Crystal record: MnIrB2P2 (P1)

The starting structure is that of RuB2 (Pmmn), with half of the B replaced by P and Ru replaced by equal parts of Mn and Ir in one ordered arrangement.

The DFT code relaxed the cell in PBEsol, with the DFT code's soft PAW datasets, plane waves to 420 eV, Gaussian smearing of 0.1 eV.

Computing times, on virtual CPUs of a shared Intel Xeon (Granite Rapids) server
Method | k-points | One run
PBEsol | 11×9×7 | 3.7 min on 1 CPU
r2SCAN | 11×9×7 | 3.8 min on 1 CPU
One run is the wall time to compute the 6-atom cell from scratch, at fixed geometry with those k-points, plus any analysis of its bands, orbitals and charges, which differs between methods.

The density of states is a broadened average over interpolated bands, and can be 20% or more from the value at the Fermi level itself. The orbitals' densities at the program's own Fermi level add up to more than the PBEsol density of states. Two such values in three are over 10% too low, and some by half. The properties listed below are for a state with no moment on Mn. The formation energy's elemental references include antiferromagnetic fcc Mn and orthorhombic P. A review of the runs doubts the volume per atom and formation energy from PET-OMat-S, as this method may have relaxed the cell to another structure than the given one.

The crystal is triclinic, P1 (No. 1), with a = 3.224 Å, b = 4.155 Å, c = 5.341 Å, α = 72.8°, β = 84.9°, γ = 84.9°. Its sites are B (0.499, 0.602, 0.689), (0.985, 0.372, 0.260); P (0.991, 0.334, 0.839), (0.512, 0.758, 0.248); Mn (0.057, 0.786, 0.957); Ir (0.456, 0.148, 0.506).

Formation energy (eV/atom): PBEsol gives −0.134
Volume per atom (Å³): PBEsol gives 11.32
Density of states at E_F (states/eV per atom): PBEsol gives 0.19

It has no band gap in PBEsol, and the states at the Fermi level are mainly Mn d.

The machine-learned potential PET-OMat-S relaxes the crystal into a higher symmetry, or very nearly so.